Crystal record: Hf4TiN4 (I4/m)

The starting structure is a calculated one from the Alexandria database (agm006032600).

Method
VASP relaxed the cell in r2SCAN, with PBE PAW potentials (N, Ti_sv, Hf_pv), a 520 eV cutoff, Gaussian smearing of 0.1 eV. A copy was also relaxed with PBEsol (VASP) and the machine-learned potential PET-MAD-S 1.6.

Computing times, on virtual CPUs of a shared Intel Xeon server
Method | k-points | One run
r2SCAN (VASP) | 9×9×9 | 3.2 min on 4 CPUs
PBEsol (VASP) | 9×9×9 | 4.5 min on 1 CPU
TM (VASP) | 9×9×9 | 18 min on 4 CPUs
PET-MAD-S 1.6 | n/a | under 1 s on 1 CPU
One run is the wall time to compute the 9-atom cell from scratch, at fixed geometry with those k-points, plus any analysis of its bands, orbitals and charges, which differs between methods.

The density of states is a broadened average over interpolated bands, and can be 20% or more from the value at the Fermi level itself.

Structure
The crystal is tetragonal (I4/m). Its primitive cell in POSCAR format:
Hf4TiN4
1.0
-3.4973 3.4973 2.273
3.4973 -3.4973 2.273
3.4973 3.4973 -2.273
N Ti Hf
4 1 4
Direct
0.0981 0.7011 0.7992
0.9019 0.2989 0.2008
0.2989 0.0981 0.397
0.7011 0.9019 0.603
0 0 0
0.1962 0.3944 0.5906
0.8038 0.6056 0.4094
0.6056 0.1962 0.8018
0.3944 0.8038 0.1982

Properties
Property | r2SCAN | PBEsol | PET-MAD-S 1.6
Formation energy (eV/atom) | −1.799 | −1.794 | −1.756
Volume per atom (Å³) | 12.36 | 12.16 | 12.43
Bulk modulus (GPa) | n/a | 240 | 212
Density of states at E_F (states/eV per atom) | 0.44 | 0.46 | n/a
Shear modulus (GPa) | n/a | 135 | 139
Debye temperature from elasticity (K) | n/a | 475 | 482
Highest phonon at Γ (cm⁻¹) | n/a | 614 | 568

It has no band gap in r2SCAN, and the states at the Fermi level are mainly Hf d and Ti d.

Stability
At 0 K, PBEsol finds no imaginary vibration at the zone centre.